Relaxed structures: VHfCN

In VHfCN, every V atom was replaced by Ti, Cr or Nb. Each began in the structure of VHfCN, and the atoms and the lattice relaxed within its symmetry.

TiHfCN (R3m), held on the lattice of VHfCN, relaxed in PBEsol (VASP):
{"group": "R3m", "cell": {"a": 3.076, "c": 14.932}, "sites": [["C", "3a", 0, 0, 0.9953], ["Hf", "3a", 0, 0, 0.75], ["N", "3a", 0, 0, 0.5037], ["Ti", "3a", 0, 0, 0.2509]]}
